Relaxed structures: Sb2Te3

A uniaxial stress strained Sb2Te3 along [11-20]. Positive strain is tensile. The atoms and the rest of the lattice relaxed, so that the only stress is the imposed one.

Sb2Te3 (R-3m), -1.5% uniaxial strain along [11-20], relaxed in PBE+D3(BJ) (VASP):
{"group": "C2/m", "cell": {"a": 7.434, "b": 4.21, "c": 10.323, "beta": 104.44}, "sites": [["Sb", "4i", 0.1012, 0.5, 0.8031], ["Te", "2a", 0, 0, 0], ["Te", "4i", 0.2098, 0, 0.6304]]}

Sb2Te3 (R-3m), -0.75% uniaxial strain along [11-20], relaxed in PBE+D3(BJ) (VASP):
{"group": "C2/m", "cell": {"a": 7.419, "b": 4.242, "c": 10.282, "beta": 104.2}, "sites": [["Sb", "4i", 0.1011, 0.5, 0.8031], ["Te", "2a", 0, 0, 0], ["Te", "4i", 0.2099, 0, 0.6303]]}

Sb2Te3 (R-3m), +0.75% uniaxial strain along [11-20], relaxed in PBE+D3(BJ) (VASP):
{"group": "C2/m", "cell": {"a": 7.387, "b": 4.306, "c": 10.199, "beta": 103.68}, "sites": [["Sb", "4i", 0.101, 0.5, 0.8028], ["Te", "2a", 0, 0, 0], ["Te", "4i", 0.2102, 0, 0.63]]}

Sb2Te3 (R-3m), +1.5% uniaxial strain along [11-20], other dimensions held, relaxed in PBE+D3(BJ) (VASP):
{"group": "C2/m", "cell": {"a": 7.403, "b": 4.338, "c": 10.241, "beta": 103.94}, "sites": [["Sb", "4i", 0.1, 0.5, 0.8034], ["Te", "2a", 0, 0, 0], ["Te", "4i", 0.2084, 0, 0.6316]]}
